Crystal record: Ba2FeAs2O8 (C2/m)

The starting structure is that of Ba2CuP2O8 (C2/m), with Cu replaced by Fe, and P replaced by As.

VASP relaxed the atoms and the lattice in PBE+U, with PBE PAW potentials (O, Fe_pv, As, Ba_sv_GW), a 520 eV cutoff, Gaussian smearing of 0.05 eV, U = 5.3 eV on Fe d and 4×3×3 k-points along the computed cell's own vectors. r2SCAN was run once at that geometry, with no U, from the same starting spins. The spins are collinear and spin–orbit coupling is left out, so no moment has an orbital part. An atom's moment is the part within a sphere round it, so the atoms' moments needn't add up to the cell's. In a test, such moments on V to Ni lay typically 0.2 to 0.4 μB from measured ordered moments. In a test, a search of spin orders like the one below ended with antiparallel spins for three in four known antiferromagnets, and with parallel ones for seven in eight ferromagnets.

Computing times, on virtual CPUs of a shared Intel Xeon server
Method | k-points | Work | Runs | Total CPU time
PBE+U (VASP) | 4×3×3 | 1 cell of 26 atoms, relaxed | 8 | 14 h
r2SCAN (VASP) | 4×3×3 | 1 cell of 26 atoms, fixed geometry | 1 | 2 h
A total includes any relaxation, mostly from another method's geometry, and further runs for band edges, spin states, other properties or references, whose cells and meshes can differ.

The PBE+U formation energy is against the pure elements, each relaxed by the same method but with no U on Fe. It includes the fitted corrections of Wang et al. (2021) that the Materials Project uses: −0.687 eV for each O and −2.256 eV for each Fe. In a test on known compounds, such values lay typically 0.05 eV per atom from measured enthalpies, and over 0.18 in one case of ten. It doesn't show whether the crystal is stable against other compounds.

The crystal is monoclinic (C2/m). Its 26-atom cell in extended XYZ format, in Å:
26
Lattice="-6.2628 2.7428 0.0548 -4.287 -2.7428 -6.8471 -1.9758 -5.4857 6.9019" pbc="T T T"
O -3.797 -1.357 -3.027
O -6.753 -1.357 -3.765
O -8.728 -4.129 3.137
O -5.773 -4.129 3.875
O -9.942 -2.743 1.043
O -5.377 -2.743 -1.068
O -7.149 -2.743 1.178
O -2.584 -2.743 -0.934
O -5.773 -1.357 3.875
O -2.466 -4.1 3.082
O -6.753 -4.129 -3.765
O -10.06 -1.386 -2.973
O -3.679 0 0.988
O -7.353 -2.743 5.834
O -5.173 -2.743 -5.724
O -8.847 -5.486 -0.879
Fe -5.275 0 -3.396
Fe -0.988 -2.743 3.451
As -8.584 -2.743 2.091
As -3.942 -2.743 -1.981
As -6.608 -2.743 -4.811
As -5.917 -2.743 4.921
Ba -3.697 -5.486 5.428
Ba -8.828 0 -5.318
Ba -7.984 -2.743 -1.419
Ba -4.541 -2.743 1.529

Spin moments in μB, in the same order of atoms:
PBE+U: 0.02 0.02 0.02 0.02 0.00 0.00 0.00 0.00 −0.02 −0.02 −0.02 −0.02 0.00 0.00 0.00 0.00 3.75 −3.75 0.00 0.00 0.00 0.00 0.00 0.00 0.00 0.00
r2SCAN: 0.05 0.05 0.05 0.05 0.00 0.00 0.00 0.00 −0.05 −0.05 −0.05 −0.05 0.00 0.00 0.00 0.00 3.66 −3.66 0.00 0.00 0.00 0.00 0.00 0.00 0.00 0.00

Property | Method and value
Net spin moment of the 26-atom cell | PBE+U gives 0.00 μB, r2SCAN gives 0.00 μB
Formation energy | PBE+U gives −2.389 eV/atom
Volume | PBE+U gives 18.19 Å³ per atom

In PBE+U the state given has antiparallel spins that cancel, and a gap at the computed k-points. Its spins started with sizes of 5 μB on Fe. The cell was doubled to hold this order. The crystal was first relaxed from a start with parallel spins, and two other patterns of signs were then tried at that geometry. The lower lay 4 meV per atom of Fe below the first state, so it was relaxed in its turn and is the one given. The first had parallel spins, with a net moment of 8.00 μB for this cell. So small a difference leaves the true order open. The relaxation kept the symmetry of the atoms and their starting spins. Any distortions of under 0.02 Å were then averaged out.